Relaxed structures: Nb3B2

A uniaxial stress strained Nb3B2 along [110]. Positive strain is tensile. The atoms and the rest of the lattice relaxed, so that the only stress is the imposed one.

Nb3B2 (P4/mbm), +1% uniaxial strain along [110], relaxed in r2SCAN (VASP):
{"group": "Cmmm", "cell": {"a": 8.753, "b": 8.864, "c": 3.284}, "sites": [["B", "4g", 0.1055, 0.5, 0], ["B", "4i", 0, 0.1053, 0], ["Nb", "4e", 0.25, 0.25, 0], ["Nb", "4h", 0.1785, 0, 0.5], ["Nb", "4j", 0, 0.3214, 0.5]]}

Nb3B2 (P4/mbm), +1% uniaxial strain along [110], relaxed in PBEsol (GPAW):
{"group": "Cmmm", "cell": {"a": 8.691, "b": 8.799, "c": 3.254}, "sites": [["B", "4g", 0.1061, 0.5, 0], ["B", "4i", 0, 0.1058, 0], ["Nb", "4e", 0.25, 0.25, 0], ["Nb", "4h", 0.1785, 0, 0.5], ["Nb", "4j", 0, 0.3214, 0.5]]}

Nb3B2 (P4/mbm), +2% uniaxial strain along [110], relaxed in r2SCAN (VASP):
{"group": "Cmmm", "cell": {"a": 8.731, "b": 8.952, "c": 3.278}, "sites": [["B", "4g", 0.1055, 0.5, 0], ["B", "4i", 0, 0.1051, 0], ["Nb", "4e", 0.25, 0.25, 0], ["Nb", "4h", 0.1784, 0, 0.5], ["Nb", "4j", 0, 0.3214, 0.5]]}

Nb3B2 (P4/mbm), +2% uniaxial strain along [110], relaxed in PBEsol (GPAW):
{"group": "Cmmm", "cell": {"a": 8.669, "b": 8.886, "c": 3.247}, "sites": [["B", "4g", 0.1061, 0.5, 0], ["B", "4i", 0, 0.1057, 0], ["Nb", "4e", 0.25, 0.25, 0], ["Nb", "4h", 0.1785, 0, 0.5], ["Nb", "4j", 0, 0.3214, 0.5]]}

Nb3B2 (P4/mbm), +3% uniaxial strain along [110], relaxed in r2SCAN (VASP):
{"group": "Cmmm", "cell": {"a": 8.708, "b": 9.039, "c": 3.273}, "sites": [["B", "4g", 0.1055, 0.5, 0], ["B", "4i", 0, 0.1049, 0], ["Nb", "4e", 0.25, 0.25, 0], ["Nb", "4h", 0.1783, 0, 0.5], ["Nb", "4j", 0, 0.3214, 0.5]]}

Nb3B2 (P4/mbm), +3% uniaxial strain along [110], relaxed in PBEsol (GPAW):
{"group": "Cmmm", "cell": {"a": 8.647, "b": 8.973, "c": 3.242}, "sites": [["B", "4g", 0.1061, 0.5, 0], ["B", "4i", 0, 0.1055, 0], ["Nb", "4e", 0.25, 0.25, 0], ["Nb", "4h", 0.1785, 0, 0.5], ["Nb", "4j", 0, 0.3214, 0.5]]}

Nb3B2 (P4/mbm), +3% uniaxial strain along [110], other dimensions held, relaxed in r2SCAN (VASP):
{"group": "Cmmm", "cell": {"a": 8.776, "b": 9.039, "c": 3.291}, "sites": [["B", "4g", 0.1054, 0.5, 0], ["B", "4i", 0, 0.1049, 0], ["Nb", "4e", 0.25, 0.25, 0], ["Nb", "4h", 0.1782, 0, 0.5], ["Nb", "4j", 0, 0.3216, 0.5]]}

Nb3B2 (P4/mbm), +3% uniaxial strain along [110], other dimensions held, relaxed in PBEsol (GPAW):
{"group": "Cmmm", "cell": {"a": 8.712, "b": 8.973, "c": 3.261}, "sites": [["B", "4g", 0.106, 0.5, 0], ["B", "4i", 0, 0.1055, 0], ["Nb", "4e", 0.25, 0.25, 0], ["Nb", "4h", 0.1783, 0, 0.5], ["Nb", "4j", 0, 0.3216, 0.5]]}
